Trigonal Cu2TeBr6 from first principles

The starting structure is a calculated one, made by putting other elements into a structure from the Materials Project or the Crystallography Open Database and relaxing it with the learned potential PET-OMat.

We optimised the atoms and lattice with plane-wave HSE06+D3 in VASP, keeping the symmetry. We then ran r2SCAN (GPAW) and the hybrid M05 (VASP) on the result. For comparison we relaxed it with r2SCAN+D3(BJ) (our DFT code).

Computing times, on virtual CPUs of a shared AMD EPYC server
Method | k-points | One run
HSE06+D3 (VASP) | 2×2×2 | not given
r2SCAN+D3(BJ) (our DFT code) | 4×4×4 | 42 s on 1 CPU
r2SCAN (GPAW) | 4×4×4 | not given
M05 (VASP) | 2×2×2 | not given
One run is the wall time to compute the 9-atom cell from scratch, at fixed geometry with those k-points, plus any analysis of its bands, orbitals and charges, which differs between methods. Semilocal runs correct the energies, forces and stresses of HSE06+D3 (VASP) for a coarse k-mesh, and a single run's time leaves them out.

Spin-orbit coupling is left out of the properties listed below, though the crystal holds Te. The formation energy's elemental references include the Br2 molecule. HSE06+D3 (VASP): In tests on layered crystals, this functional mostly had a layer's own lattice within 1%, but put the layers 2 to 3% too far apart. M05 is a global hybrid meta-GGA of the Minnesota family, with many parameters that were fitted to molecules. M05 typically makes a semiconductor's gap 0.8 eV too wide. The HSE06+D3 k-mesh is coarse, which can put its gap about 0.1 eV off.

Property | Method and value
Band gap (eV) | HSE06+D3 gives 2.49, r2SCAN+D3(BJ) gives 1.43, r2SCAN gives 1.59, M05 gives 3.54
Formation energy (eV/atom) | r2SCAN+D3(BJ) gives −0.536
Volume per atom (Å³) | HSE06+D3 gives 30.07, r2SCAN+D3(BJ) gives 27.98
Harmonic-mean electron mass (m_e) | r2SCAN+D3(BJ) gives 0.617
Highest TO phonon at Γ (cm⁻¹) | HSE06+D3 gives 192, r2SCAN+D3(BJ) gives 205

In HSE06+D3 the valence edge is mainly Cu d and Br p.

At 0 K, HSE06+D3 finds no imaginary vibration at the zone centre.

The crystal is trigonal (R-3). Its primitive cell in fractional coordinates:
a, b, c = 7.741, 7.741, 7.741 Å; α, β, γ = 52.55°, 52.55°, 52.55°
Cu 0.7373 0.7373 0.7373
Cu 0.2627 0.2627 0.2627
Br 0.2456 0.6024 0.9113
Br 0.7544 0.3976 0.0887
Br 0.6024 0.9113 0.2456
Br 0.3976 0.0887 0.7544
Br 0.9113 0.2456 0.6024
Br 0.0887 0.7544 0.3976
Te 0 0 0

Cu has 3 Br at 2.38 Å; Te has 6 Br at 2.73 Å.